Computed properties of NaCaMgInBr6 (R3)

NaCaMgInBr6 was modelled from NaCa2InBr6 (R3) by replacing 50% of the Ca by Cd in an ordered pattern, then replacing Cd by Mg.

How was it computed?
Structure relaxed by r2SCAN in our DFT code. Relaxed separately: the hybrid HSE06 (VASP), PBEsol (our DFT code) and the hybrid HSE03+SOC (our DFT code).

Computing times, on virtual CPUs of a shared Intel Xeon server
Method | k-points | One run
r2SCAN (our DFT code) | 5×5×5 | 3.3 min on 2 CPUs
PBEsol (our DFT code) | 5×5×5 | 2.4 min on 1 CPU
r2SCAN+SOC (our DFT code) | 5×5×5 | 2 min on 4 CPUs
HSE03+SOC (our DFT code) | 2×2×2 | 4.1 min on 4 CPUs
HSE06 (VASP) | 2×2×2 | not given
One run is the wall time to compute the 10-atom cell from scratch, at fixed geometry with those k-points, plus any analysis of its bands, orbitals and charges, which differs between methods. Semilocal runs correct the energies, forces and stresses of HSE03+SOC (our DFT code) and HSE06 (VASP) for a coarse k-mesh, and a single run's time leaves them out.

The formation energy's elemental references include the Br2 molecule. HSE03 is the screened hybrid HSE with about the range that was first printed for it, which is shorter than HSE06's. The HSE06 k-mesh is coarse, which can put its gap about 0.05 eV off.

Where are the atoms?
The crystal is trigonal, R3 (No. 146, hexagonal axes), with a = 7.520 Å, c = 18.907 Å. Its sites are Na 3a (0, 0, 0.9950); Mg 3a (0, 0, 0.2003); Ca 3a (0, 0, 0.6947); Br 9b (0.0448, 0.3219, 0.2752), 9b (0.3126, 0.2387, 0.1114); In 3a (0, 0, 0.4740). Na has 6 Br at 3.06 Å; Ca has 6 Br at 2.86 to 2.91 Å; Mg has 6 Br at 2.68 to 2.71 Å.

What is known of its stability?
At 0 K, r2SCAN finds no imaginary vibration at the zone centre.

What does the calculation predict?
Property | r2SCAN | HSE06 | PBEsol | HSE03+SOC
Band gap (eV) | 3.52 | 4.09 | 3.05 | 3.83
Formation energy (eV/atom) | −1.784 | −1.651 | −1.589 | n/a
Volume per atom (Å³) | 30.87 | 31.29 | 30.05 | 31.38
Mean static permittivity | 11.3 | n/a | 10.5 | n/a
Bulk modulus (GPa) | n/a | n/a | 25 | 23
Harmonic-mean electron mass (m_e) | 0.776 | 0.748 | 0.724 | n/a
Harmonic-mean hole mass (m_e) | n/a | 2.89 | 2.91 | n/a
Mean electronic permittivity | 3.43 | n/a | 3.77 | n/a

In r2SCAN the valence edge is mainly Br p and In s.